Relaxed structures: Sc4S3Se3

In a sheet of Sc4S3Se3, one Sc atom in 8 (next to 4 S and 2 Se) was replaced by Cd, Sn or Pb. All runs used one cell of 20 atoms, in which the atoms and the in-plane lattice relaxed.

Cd substituting for Sc (next to 4 S and 2 Se) in a sheet of Sc4S3Se3, 1 in 8, spin-polarized, relaxed in PBE (VASP):
20
Lattice="6.5804 3.8508 0 -6.5804 3.8508 0 0 0 19.4212" pbc="T T F"
Se 1.08 1.925 6.499
Se 1.079 5.776 6.506
S -2.22 3.833 6.774
S 4.361 3.868 6.774
Sc -1.099 1.925 7.943
Sc 2.145 3.846 7.918
Sc -4.435 3.856 7.918
Sc -1.126 5.776 7.97
Se -3.282 1.925 9.637
S -0.036 3.934 9.6
S -0.036 7.619 9.6
Se 3.22 1.925 9.686
Sc 4.444 3.836 11.326
Sc -2.136 3.865 11.326
Sc 1.069 5.776 11.294
Cd 1.239 1.925 12.422
S -4.234 3.596 12.663
S 2.346 4.106 12.663
Se -1.088 5.776 12.781
Se -1.29 1.925 12.914

Sn substituting for Sc (next to 4 S and 2 Se) in a sheet of Sc4S3Se3, 1 in 8, spin-polarized, relaxed in PBE (VASP):
20
Lattice="6.6246 3.8424 0 -6.6246 3.8424 0 0 0 19.4212" pbc="T T F"
Se 1.086 1.921 6.544
Se 1.088 5.764 6.539
S -2.209 3.838 6.804
S 4.415 3.847 6.804
Sc -4.433 3.84 7.915
Sc 2.192 3.845 7.915
Sc -1.103 1.921 7.961
Sc -1.1 5.764 7.973
Se -3.311 1.921 9.68
Se 3.262 1.921 9.709
S -0.025 3.894 9.676
S -0.025 7.633 9.676
Sc 1.073 5.764 11.343
Sc 4.461 3.814 11.367
Sc -2.164 3.87 11.367
Sn 1.148 1.921 11.81
S -4.316 3.696 12.696
S 2.308 3.988 12.696
Se -1.086 5.764 12.811
Se -1.262 1.921 12.926

Pb substituting for Sc (next to 4 S and 2 Se) in a sheet of Sc4S3Se3, 1 in 8, spin-polarized, relaxed in PBE (VASP):
20
Lattice="6.644 3.8638 0 -6.644 3.8638 0 0 0 19.4212" pbc="T T F"
Se 1.089 1.932 6.538
Se 1.084 5.796 6.538
S -2.22 3.862 6.804
S 4.424 3.866 6.804
Sc -1.111 1.932 7.943
Sc -4.454 3.862 7.905
Sc 2.19 3.866 7.905
Sc -1.11 5.796 7.97
Se -3.317 1.932 9.653
Se 3.257 1.932 9.704
S -0.023 3.929 9.655
S -0.023 7.662 9.655
Sc 4.483 3.824 11.329
Sc -2.161 3.904 11.329
Sc 1.109 5.796 11.333
Pb 1.127 1.932 11.961
S -4.231 3.632 12.729
S 2.413 4.096 12.729
Se -1.064 5.796 12.78
Se -1.462 1.932 12.95
